Trigonal ErCo12B6 from first principles

The starting structure is Materials Project mp-1188589.

VASP relaxed the atoms and the lattice in PBE, with PBE PAW potentials (B, Co, Er_3), a 520 eV cutoff, Gaussian smearing of 0.1 eV and 5×5×5 k-points along the computed cell's own vectors. The spins are collinear and spin–orbit coupling is left out, so no moment has an orbital part. An atom's moment is the part within a sphere round it, so the atoms' moments needn't add up to the cell's. In a test, such moments on V to Ni lay typically 0.2 to 0.4 μB from measured ordered moments. In a test, a search of spin orders like the one below ended with antiparallel spins for three in four known antiferromagnets, and with parallel ones for seven in eight ferromagnets.

Computing times, on virtual CPUs of a shared server
Method | k-points | Work | Runs | Total CPU time
PBE (VASP) | 5×5×5 | 1 cell of 19 atoms, relaxed | 4 | 1.8 h
A total includes any relaxation, mostly from another method's geometry, and further runs for band edges, spin states, other properties or references, whose cells and meshes can differ.

The 4f electrons of Er are frozen in the core, as in Er³⁺, so no computed moment includes theirs. By Hund's rules the free ion has 9 μB, from spin and orbit together, and a crystal's field can lower that. The PBE formation energy is against the pure elements, each relaxed by the same method, and has no fitted corrections. In a test on known compounds, such values lay typically 0.05 eV per atom from measured enthalpies, and over 0.18 in one case of ten. It doesn't show whether the crystal is stable against other compounds.

The crystal is trigonal, R-3m (No. 166, hexagonal axes), with a = 9.370 Å, c = 7.385 Å. These and the sites are of the conventional cell, and the computed one has 19 atoms.

Element | Site | Position | Spin moment in PBE, without the 4f electrons of Er (μB)
B | 18h | 0.1847, 0.3694, 0.0483 | −0.04
Co | 18g | 0, 0.3678, 1/2 | 0.35
Co | 18h | 0.0897, 0.1793, 0.3656 | 0.91
Er | 3a | 0, 0, 0 | −0.10

Net spin moment of the 19-atom cell, without the 4f electrons of Er: PBE gives 7.02 μB
Formation energy: PBE gives −0.349 eV/atom
Volume: PBE gives 9.85 Å³ per atom

In PBE the state given has parallel spins, and no gap or one of under 0.1 eV. Its spins started with sizes of 2.5 μB on Co. The crystal was first relaxed from a start with parallel spins, and two other patterns of signs were then tried at that geometry. The first state is the one given. The nearest other had no atom with a moment of 0.1 μB or more, with a net moment of 0.00 μB for this cell, and lay 28 meV per atom of Co above it. An order that wasn't tried may lie lower. The relaxation kept the symmetry of the atoms and their starting spins. Any distortions of under 0.02 Å were then averaged out.